Orthorhombic Mg6S5Se from first principles

Mg6S5Se was modelled from Zn6S5Se (C222; itself made from ZnS by substitution) by replacing Zn by Cd, then replacing Cd by Mg.

Our DFT code relaxed the cell in r2SCAN, with our DFT code's soft PAW datasets, plane waves to 500 eV, Gaussian smearing of 0.1 eV. That geometry also served for the hybrid HSE06 (our DFT code). A copy was also relaxed with PBEsol (our DFT code) and the machine-learned potential PET-OMat-S.

Computing times, on virtual CPUs of a shared AMD EPYC server
Method | k-points | One run
r2SCAN (our DFT code) | 5×5×5 | 1.7 min on 1 CPU
r2SCAN (VASP) | 5×5×5 | not given
PBEsol (our DFT code) | 5×5×5 | 65 s on 1 CPU
HSE06 (our DFT code) | 3×3×3 | 90 s on 2 CPUs
PET-OMat-S | n/a | under 1 s on 1 CPU
One run is the wall time to compute the 12-atom cell from scratch, at fixed geometry with those k-points, plus any analysis of its bands, orbitals and charges, which differs between methods.

The formation energy's elemental references include the S8 molecule.

Orthorhombic, C222 (No. 21), with a = 5.712 Å, b = 17.113 Å, c = 5.710 Å
S 2c (0, 1/2, 1/2), 4h (0, 0.1687, 1/2), 4g (0, 0.3323, 0)
Mg 4k (1/4, 3/4, 0.247), 8l (0.257, 0.0863, 0.258)
Se 2a (0, 0, 0)

Property | r2SCAN | HSE06 | PBEsol | PET-OMat-S
Band gap (eV) | 3.89 | 4.27 | 3.09 | n/a
Formation energy (eV/atom) | −1.628 | n/a | −1.383 | −1.388
Volume per atom (Å³) | 23.25 | n/a | 23.13 | 23.70
Bulk modulus (GPa) | n/a | n/a | n/a | 53
Harmonic-mean electron mass (m_e) | 0.281 | n/a | 0.245 | n/a

In r2SCAN the gap is direct; the valence edge is mainly S p and Se p; the conduction edge is mainly Mg s and S s.

At 0 K, PET-OMat-S finds no imaginary vibration in a supercell of 24 atoms.